K2MnHgCl6 (P-1)

The starting structure is a calculated one from the Alexandria database (agm004933421).

How was it computed?
The geometry is from HSE06 (our DFT code, 420 eV cutoff) under symmetry constraints. Values from r2SCAN (our DFT code) follow a separate relaxation.

Computing times, on virtual CPUs of a shared AMD EPYC server
Method | k-points | One run
HSE06 (our DFT code) | 4×5×4 | 98 s on 6 CPUs
HSE06 (VASP) | 2×2×2 | not given
r2SCAN (our DFT code) | 4×5×4 | 1.8 min on 2 CPUs
r2SCAN+rVV10 (our DFT code) | 4×5×4 | 56 s on 2 CPUs
HISS (our DFT code) | 2×2×2 | 1.8 min on 1 CPU
PBEsol+DMFT (w2dynamics) | 6×6×6 | not given
One run is the wall time to compute the 10-atom cell from scratch, at fixed geometry with those k-points, plus any analysis of its bands, orbitals and charges, which differs between methods. Semilocal runs correct the energies, forces and stresses of HSE06 (VASP) and HISS (our DFT code) for a coarse k-mesh, and a single run's time leaves them out. DMFT's k-points and times are for primitive cells, which can have fewer atoms, and one run covers its bands and all the iterations of its loop.

Spin-orbit coupling is left out of the properties listed below, though the crystal holds Hg. The formation energy's elemental references include antiferromagnetic fcc Mn. Bulk K2MnHgCl6 was computed with parallel spins. At its relaxed geometry under PBEsol, the lower of two antiparallel starts ends about 60 meV per magnetic atom lower, so the moment, gap and stability given are not the ground state's.

Where are the atoms?
The crystal is triclinic (P-1). Its primitive cell in POSCAR format:
K2MnHgCl6
1.0
6.9407 0.0674 -0.0511
-3.2691 6.3412 0.0269
-0.3038 -4.1066 6.2082
Cl K Mn Hg
6 2 1 1
Direct
0.2128 0.0099 0.6797
0.7872 0.9901 0.3203
0.2699 0.9367 0.1454
0.7301 0.0633 0.8546
0.2906 0.5348 0.3145
0.7094 0.4652 0.6855
0.2431 0.4883 0.7182
0.7569 0.5117 0.2818
0.5 0 0.5
0 0 0

What is known of its stability?
At 0 K, PBEsol in our DFT code finds no imaginary vibration at the zone centre, though the machine-learned potential PET-OMat-S finds it unstable, with imaginary vibration in a supercell of 80 atoms (down to 35i cm⁻¹).

What does the calculation predict?
Property | Method and value
Band gap (eV) | HSE06 gives 2.53, r2SCAN gives 1.05
Formation energy (eV/atom) | HSE06 gives −1.530, r2SCAN gives −1.630
Spin moment per atom (μB) | HSE06 gives 0.50, r2SCAN gives 0.50
Volume per atom (Å³) | HSE06 gives 27.46, r2SCAN gives 26.28

In HSE06 the valence edge is mainly Cl p and Mn d; the conduction edge is mainly Hg s and Cl p. PBEsol in our DFT code disagrees on the band gap, giving 0.25 eV. The hybrid HISS in our DFT code disagrees on the band gap, giving 3.23 eV. Dynamical mean-field theory (PBEsol+DMFT in w2dynamics; U = 6.8 eV and J = 0.76 eV on Mn d; a static U of 4 eV on Cl p) describes the paramagnet at 600 K. Such results depend on U and J, and a gap is typically 0.6 eV off. The paramagnet is an insulator, whose states are 33% Mn d just below the gap and 1% just above. It has a gap of about 2.3 eV and unscreened d moments of up to 4.9 μB.